Relaxed structures: LiBC4N4

In LiBC4N4, one B atom in 4 was replaced by Al, Si or Ga. All runs used one cell of 40 atoms, in which the atoms and the lattice relaxed.

Al substituting for B in LiBC4N4 (P-43m), 1 in 4, relaxed in r2SCAN:
{"group": "I-43m", "cell": {"a": 11.193}, "sites": [["Al", "2a", 0, 0, 0], ["B", "6b", 0, 0, 0.5], ["C", "8c", 0.1009, 0.1009, 0.8991], ["C", "24g", 0.0806, 0.0806, 0.4157], ["Li", "8c", 0.237, 0.237, 0.237], ["N", "8c", 0.1603, 0.1603, 0.8397], ["N", "24g", 0.1366, 0.1366, 0.3503]]}

Al substituting for B in LiBC4N4 (P-43m), 1 in 4, relaxed in PBEsol:
{"group": "I-43m", "cell": {"a": 11.211}, "sites": [["Al", "2a", 0, 0, 0], ["B", "6b", 0, 0, 0.5], ["C", "8c", 0.1008, 0.1008, 0.8992], ["C", "24g", 0.0803, 0.0803, 0.416], ["Li", "8c", 0.2369, 0.2369, 0.2369], ["N", "8c", 0.1605, 0.1605, 0.8395], ["N", "24g", 0.1367, 0.1367, 0.3505]]}

Si substituting for B in LiBC4N4 (P-43m), 1 in 4, spin-polarized, relaxed in r2SCAN:
{"group": "I-43m", "cell": {"a": 11.115}, "sites": [["B", "6b", 0, 0, 0.5], ["C", "8c", 0.0946, 0.0946, 0.9054], ["C", "24g", 0.0815, 0.0815, 0.416], ["Li", "8c", 0.2411, 0.2411, 0.2411], ["N", "8c", 0.1549, 0.1549, 0.8451], ["N", "24g", 0.139, 0.139, 0.352], ["Si", "2a", 0, 0, 0]]}

Si substituting for B in LiBC4N4 (P-43m), 1 in 4, spin-polarized, relaxed in PBEsol:
{"group": "I-43m", "cell": {"a": 11.136}, "sites": [["B", "6b", 0, 0, 0.5], ["C", "8c", 0.0946, 0.0946, 0.9054], ["C", "24g", 0.0812, 0.0812, 0.4163], ["Li", "8c", 0.2409, 0.2409, 0.2409], ["N", "8c", 0.1552, 0.1552, 0.8448], ["N", "24g", 0.139, 0.139, 0.3521], ["Si", "2a", 0, 0, 0]]}

Ga substituting for B in LiBC4N4 (P-43m), 1 in 4, relaxed in r2SCAN:
{"group": "I-43m", "cell": {"a": 11.187}, "sites": [["B", "6b", 0, 0, 0.5], ["C", "8c", 0.1005, 0.1005, 0.8995], ["C", "24g", 0.0806, 0.0806, 0.4158], ["Ga", "2a", 0, 0, 0], ["Li", "8c", 0.2373, 0.2373, 0.2373], ["N", "8c", 0.1599, 0.1599, 0.8401], ["N", "24g", 0.1368, 0.1368, 0.3504]]}

Ga substituting for B in LiBC4N4 (P-43m), 1 in 4, relaxed in PBEsol:
{"group": "I-43m", "cell": {"a": 11.202}, "sites": [["B", "6b", 0, 0, 0.5], ["C", "8c", 0.1002, 0.1002, 0.8998], ["C", "24g", 0.0804, 0.0804, 0.4161], ["Ga", "2a", 0, 0, 0], ["Li", "8c", 0.2374, 0.2374, 0.2374], ["N", "8c", 0.1599, 0.1599, 0.8401], ["N", "24g", 0.137, 0.137, 0.3507]]}
